Relaxed structures: CsZn2BO3Cl2

One point defect at a time was put into CsZn2BO3Cl2: Cs vacancy; B interstitial. The perfect cell has 36 atoms. Its lattice was held, and the atoms relaxed.

CsZn2BO3Cl2 (R32), relaxed in r2SCAN:
{"group": "R32", "cell": {"a": 4.992, "c": 28.929}, "sites": [["B", "3b", 0, 0, 0.5], ["Cl", "6c", 0, 0, 0.2687], ["Cs", "3a", 0, 0, 0], ["O", "9e", 0, 0.2756, 0.5], ["Zn", "6c", 0, 0, 0.1905]]}

CsZn2BO3Cl2 (R32), relaxed in PBEsol:
{"group": "R32", "cell": {"a": 4.992, "c": 28.339}, "sites": [["B", "3b", 0, 0, 0.5], ["Cl", "6c", 0, 0, 0.2704], ["Cs", "3a", 0, 0, 0], ["O", "9e", 0, 0.2763, 0.5], ["Zn", "6c", 0, 0, 0.191]]}

A neutral Cs vacancy in CsZn2BO3Cl2 (R32), 36-atom cell, spin-polarized, relaxed in r2SCAN:
{"group": "R32", "cell": {"a": 9.985, "c": 28.929}, "sites": [["B", "3b", 0, 0, 0.5], ["B", "9e", 0, 0.5004, 0.5], ["Cl", "6c", 0, 0, 0.2685], ["Cl", "18f", 0.001, 0.5021, 0.2685], ["Cs", "9d", 0, 0.4981, 0], ["O", "9e", 0, 0.3625, 0.5], ["O", "9e", 0, 0.8623, 0.5], ["O", "18f", 0.0284, 0.8325, 0.8328], ["Zn", "6c", 0, 0, 0.1912], ["Zn", "18f", 0.0004, 0.5002, 0.8077]]}

A neutral Cs vacancy in CsZn2BO3Cl2 (R32), 36-atom cell, spin-polarized, relaxed in PBEsol:
{"group": "R32", "cell": {"a": 9.984, "c": 28.339}, "sites": [["B", "3b", 0, 0, 0.5], ["B", "9e", 0, 0.5, 0.5], ["Cl", "6c", 0, 0, 0.2705], ["Cl", "18f", 0.0025, 0.5083, 0.27], ["Cs", "9d", 0, 0.492, 0], ["O", "9e", 0, 0.3616, 0.5], ["O", "9e", 0, 0.862, 0.5], ["O", "18f", 0.0284, 0.8329, 0.8326], ["Zn", "6c", 0, 0, 0.1919], ["Zn", "18f", 0.0004, 0.5006, 0.8075]]}

A neutral B interstitial in CsZn2BO3Cl2 (R32), 36-atom cell, spin-polarized, relaxed in r2SCAN:
37
Lattice="9.9847 0 0 4.9924 8.647 0 -4.9924 -2.8823 9.6431" pbc="T T T"
Cs 7.495 4.162 0.879
Cl 2.668 1.381 1.588
Cl 7.448 0.916 1.764
Cl 10.233 6.071 1.874
Cl 4.653 5.802 1.972
Zn 2.543 1.414 3.823
Zn 7.391 1.435 3.943
Zn 10.164 5.806 4.132
Zn 4.825 5.862 4.234
O 9.25 4.045 4.318
O 6.293 2.986 4.437
O 1.323 2.774 4.546
B 9.927 2.861 4.489
O 1.83 -0.209 4.627
O 9.206 1.703 4.615
O 4.266 1.735 4.715
B 4.939 2.942 4.686
O 6.738 6.062 4.687
B 7.476 7.226 4.69
O 8.848 7.205 4.757
O -1.123 -1.197 4.933
O 4.231 4.106 4.912
O 6.778 0.018 5.139
Zn 7.512 4.342 5.169
B -2.362 -0.986 5.433
Zn 0.152 0.228 5.469
Zn 4.832 0.057 5.581
Zn 2.429 3.843 5.748
B 1.581 5.755 5.697
O 2.182 6.69 6.408
Cl 7.689 4.196 7.418
Cl 0.182 0.283 7.72
Cl 4.595 -0.031 7.827
Cl 2.755 3.372 7.947
Cs 5.037 5.718 9.062
Cs 7.351 1.432 9.42
Cs 0.192 5.535 9.381

A neutral B interstitial in CsZn2BO3Cl2 (R32), 36-atom cell, spin-polarized, relaxed in PBEsol:
37
Lattice="9.9843 0 0 4.9921 8.6466 0 -4.9921 -2.8822 9.4463" pbc="T T T"
Cs 7.504 4.156 0.802
Cl 2.636 1.381 1.512
Cl 7.443 0.96 1.668
Cl 10.223 6.014 1.792
Cl 4.712 5.79 1.869
Zn 2.538 1.412 3.736
Zn 7.397 1.446 3.842
Zn 10.163 5.807 4.042
Zn 4.838 5.852 4.121
O 9.249 4.052 4.275
B 9.928 2.861 4.417
O 6.302 2.984 4.361
O 1.826 -0.212 4.53
O 9.207 1.696 4.524
O 1.327 2.774 4.459
O 4.266 1.729 4.608
B 4.941 2.939 4.588
O 6.739 6.054 4.607
B 7.476 7.223 4.601
O 8.852 7.207 4.666
O -1.125 -1.206 4.78
O 4.23 4.107 4.8
O 6.772 0.014 5.005
Zn 7.508 4.34 5.11
B -2.366 -0.997 5.292
Zn 0.141 0.206 5.359
Zn 4.84 0.058 5.473
Zn 2.428 3.868 5.63
B 1.594 5.767 5.575
O 2.198 6.695 6.3
Cl 7.647 4.21 7.349
Cl 0.171 0.222 7.597
Cl 4.646 0.005 7.71
Cl 2.71 3.437 7.832
Cs 5.011 5.697 8.928
Cs 7.392 1.424 9.239
Cs 0.157 5.566 9.204
